Crystal record: SrLaCu2In12 (I4/mmm)

SrLaCu2In12 was built from SrCuGa6 (P4/mmm) by replacing 50% of the Sr by La in an ordered pattern, then replacing Ga by In.

Method
r2SCAN: meta-GGA DFT (VASP), gave the structure
PBEsol: plane-wave DFT (Quantum ESPRESSO), relaxed for itself
PET-OMAD-S: machine-learned potential, relaxed for itself

Computing times, on virtual CPUs of a shared Intel Xeon server
Method | k-points | One run
r2SCAN (VASP) | 5×5×5 | not given
r2SCAN (GPAW) | 5×5×5 | 36 min on 8 CPUs
PBEsol (Quantum ESPRESSO) | 5×5×5 | not given
PET-OMAD-S | n/a | under 1 s on 1 CPU
One run is the wall time to compute the 16-atom cell from scratch, at fixed geometry with those k-points, plus any analysis of its bands, orbitals and charges, which differs between methods.

The density of states is a broadened average over interpolated bands, and can be 20% or more from the value at the Fermi level itself.

Structure
data_SrLaCu2In12
_symmetry_space_group_name_H-M 'I4/mmm'
_symmetry_Int_Tables_number 139
_cell_length_a 6.77
_cell_length_b 6.77
_cell_length_c 17.779
_cell_angle_alpha 90
_cell_angle_beta 90
_cell_angle_gamma 90
loop_
_atom_site_label
_atom_site_fract_x
_atom_site_fract_y
_atom_site_fract_z
Cu1 0 0 0.249
In1 0 0.5 0.0763
In2 0.2507 0.2507 0.168
La1 0 0 0
Sr1 0 0 0.5

Properties
Property | Method and value
Formation energy (eV/atom) | r2SCAN gives −0.262, PBEsol gives −0.181, PET-OMAD-S gives −0.164
Volume per atom (Å³) | r2SCAN gives 25.47, PBEsol gives 24.45, PET-OMAD-S gives 24.95
Bulk modulus (GPa) | PET-OMAD-S gives 49
Density of states within 0.4 eV of E_F (states/eV per atom) | r2SCAN gives 0.31, PBEsol gives 0.34

It has no band gap in r2SCAN.

Stability
At 0 K, PET-OMAD-S finds it unstable, with imaginary vibration at the zone centre (down to 27i cm⁻¹).